Relaxed structures: Ge2SeTe

Films of Ge2SeTe with (010) faces were cut to different thicknesses. Each has the bulk's composition, and bare surfaces. Indices refer to the conventional cell of the ordered crystal (Cm). On the hexagonal axes of the simpler crystal in which Ge and Se aren't told apart, (010) is of the type {11-20}. The in-plane lattice was held at the bulk's, and all atoms relaxed.

Ge2SeTe (Cm), relaxed in r2SCAN (VASP):
{"group": "Cm", "cell": {"a": 7.655, "b": 4.064, "c": 6.99, "beta": 108.15}, "sites": [["Ge", "2a", 0.4832, 0, 0.4819], ["Ge", "2a", 0.4886, 0.5, 0.0111], ["Se", "2a", 0.3022, 0.5, 0.266], ["Te", "2a", 0.2889, 0, 0.762]]}

The (010) surface of Ge2SeTe (Cm), 6.1 Å film, relaxed in r2SCAN (VASP):
12
Lattice="6.9904 -0.0139 0 -2.371 7.2826 0 0 0 17.0432" pbc="T T F"
Te 1.246 1.448 6.45
Se 3.55 4.97 6.638
Ge 3.427 0.147 6.692
Ge 5.48 3.693 6.689
Se 4.756 1.8 8.522
Ge 2.427 3.576 8.522
Te 0.101 5.428 8.522
Ge -2.284 7.268 8.522
Ge 3.427 0.147 10.351
Ge 5.48 3.693 10.354
Se 3.55 4.97 10.405
Te 1.246 1.448 10.593

The (010) surface of Ge2SeTe (Cm), 6.1 Å film, relaxed in PBEsol (GPAW):
12
Lattice="6.9685 0.0026 0 -2.3475 6.7627 0 0 0 17.0432" pbc="T T F"
Te 1.254 1.471 6.47
Ge 3.421 0.118 6.653
Ge 5.488 3.41 6.668
Se 3.591 4.809 6.676
Se 4.706 1.575 8.522
Ge 2.415 3.216 8.522
Te 0.077 4.949 8.522
Ge 4.649 6.579 8.522
Ge 3.421 0.118 10.39
Ge 5.488 3.41 10.375
Se 3.591 4.809 10.368
Te 1.254 1.471 10.573

The (010) surface of Ge2SeTe (Cm), 8.1 Å film, relaxed in r2SCAN (VASP):
16
Lattice="6.9904 -0.0139 0 -2.371 7.2826 0 0 0 19.0648" pbc="T T F"
Te 1.289 1.6 6.409
Ge 5.525 3.621 6.632
Se 3.558 5.124 6.63
Ge 3.485 0.029 6.671
Ge 6.88 0.07 8.213
Ge 2.309 3.614 8.223
Se 4.762 1.581 8.267
Te 0.036 5.222 8.387
Te 1.221 1.581 10.677
Se 3.577 5.222 10.798
Ge 1.124 7.256 10.842
Ge 5.694 3.711 10.852
Se 4.744 1.483 12.435
Ge 2.299 3.67 12.394
Ge 4.34 7.263 12.433
Te 0.104 5.241 12.656

The (010) surface of Ge2SeTe (Cm), 8.1 Å film, relaxed in PBEsol (GPAW):
16
Lattice="6.9685 0.0026 0 -2.3475 6.7627 0 0 0 19.0648" pbc="T T F"
Te 1.227 1.541 6.348
Se 3.548 4.883 6.531
Ge 3.508 0.014 6.761
Ge 5.577 3.308 6.76
Ge 2.349 3.311 8.198
Ge 4.52 6.684 8.165
Se 4.699 1.543 8.47
Te 0.028 4.928 8.522
Te 1.202 1.547 10.543
Se 3.525 4.924 10.595
Ge 5.693 3.302 10.9
Ge 1.176 6.692 10.867
Ge 2.334 3.395 12.304
Ge 4.403 6.689 12.305
Se 4.721 1.502 12.533
Te 0.053 4.922 12.717

The (010) surface of Ge2SeTe (Cm), 10.1 Å film, relaxed in r2SCAN (VASP):
20
Lattice="6.9904 -0.0139 0 -2.371 7.2826 0 0 0 21.0863" pbc="T T F"
Te 1.267 1.508 6.422
Se 3.56 4.992 6.615
Ge 3.475 0.131 6.681
Ge 5.512 3.64 6.656
Ge 6.93 0.109 8.356
Se 4.805 1.813 8.426
Ge 2.376 3.668 8.388
Te 0.108 5.425 8.421
Te 1.226 1.414 10.543
Ge 5.453 3.457 10.543
Se 3.532 4.88 10.543
Ge 0.965 7.111 10.543
Ge 6.93 0.109 12.73
Se 4.805 1.813 12.661
Ge 2.376 3.668 12.698
Te 0.108 5.425 12.665
Ge 3.475 0.131 14.406
Ge 5.512 3.64 14.43
Se 3.56 4.992 14.472
Te 1.267 1.508 14.664

The (010) surface of Ge2SeTe (Cm), 10.1 Å film, relaxed in PBEsol (GPAW):
20
Lattice="6.9685 0.0026 0 -2.3475 6.7627 0 0 0 21.0863" pbc="T T F"
Te 1.243 1.503 6.456
Se 3.573 4.818 6.644
Ge 3.474 0.086 6.689
Ge 5.522 3.346 6.687
Ge 2.391 3.267 8.413
Ge 4.575 6.631 8.385
Se 4.707 1.555 8.487
Te 0.055 4.939 8.487
Ge 3.426 0.075 10.543
Te 1.207 1.492 10.543
Ge 5.535 3.435 10.543
Se 3.566 4.854 10.543
Se 4.707 1.555 12.6
Te 0.055 4.939 12.6
Ge 2.391 3.267 12.674
Ge 4.575 6.631 12.701
Ge 3.474 0.086 14.398
Ge 5.522 3.346 14.4
Se 3.573 4.818 14.443
Te 1.243 1.503 14.63

The (010) surface of Ge2SeTe (Cm), 12.1 Å film, relaxed in r2SCAN (VASP):
24
Lattice="6.9904 -0.0139 0 -2.371 7.2826 0 0 0 23.1079" pbc="T T F"
Te 1.265 1.565 6.374
Ge 3.461 0.026 6.643
Ge 5.5 3.596 6.604
Se 3.546 5.088 6.578
Ge 6.9 0.056 8.215
Ge 2.326 3.62 8.217
Se 4.731 1.548 8.283
Te 0.013 5.206 8.354
Te 1.25 1.59 10.569
Se 3.555 5.159 10.64
Ge 3.561 0.091 10.738
Ge 5.658 3.746 10.68
Ge 6.844 0.105 12.427
Ge 2.376 3.732 12.37
Se 4.74 1.518 12.468
Te 0.064 5.232 12.539
Te 1.199 1.564 14.754
Se 3.545 5.19 14.825
Ge 5.714 3.697 14.893
Ge 1.141 7.261 14.891
Se 4.732 1.446 16.53
Ge 2.275 3.667 16.465
Ge 4.314 7.237 16.504
Te 0.079 5.207 16.734

The (010) surface of Ge2SeTe (Cm), 12.1 Å film, relaxed in PBEsol (GPAW):
24
Lattice="6.9685 0.0026 0 -2.3475 6.7627 0 0 0 23.1079" pbc="T T F"
Te 1.237 1.529 6.34
Se 3.559 4.863 6.518
Ge 3.505 0.022 6.724
Ge 5.573 3.307 6.724
Ge 2.366 3.304 8.211
Ge 4.54 6.663 8.173
Se 4.702 1.536 8.452
Te 0.035 4.925 8.502
Te 1.201 1.543 10.489
Se 3.529 4.913 10.544
Ge 5.607 3.334 10.791
Ge 1.157 6.76 10.789
Ge 2.331 3.379 12.319
Ge 4.433 6.716 12.317
Se 4.702 1.531 12.564
Te 0.028 4.924 12.619
Te 1.208 1.544 14.606
Se 3.529 4.918 14.656
Ge 5.713 3.281 14.935
Ge 1.192 6.685 14.897
Ge 2.331 3.403 16.384
Ge 4.399 6.688 16.384
Se 4.733 1.481 16.59
Te 0.063 4.91 16.768
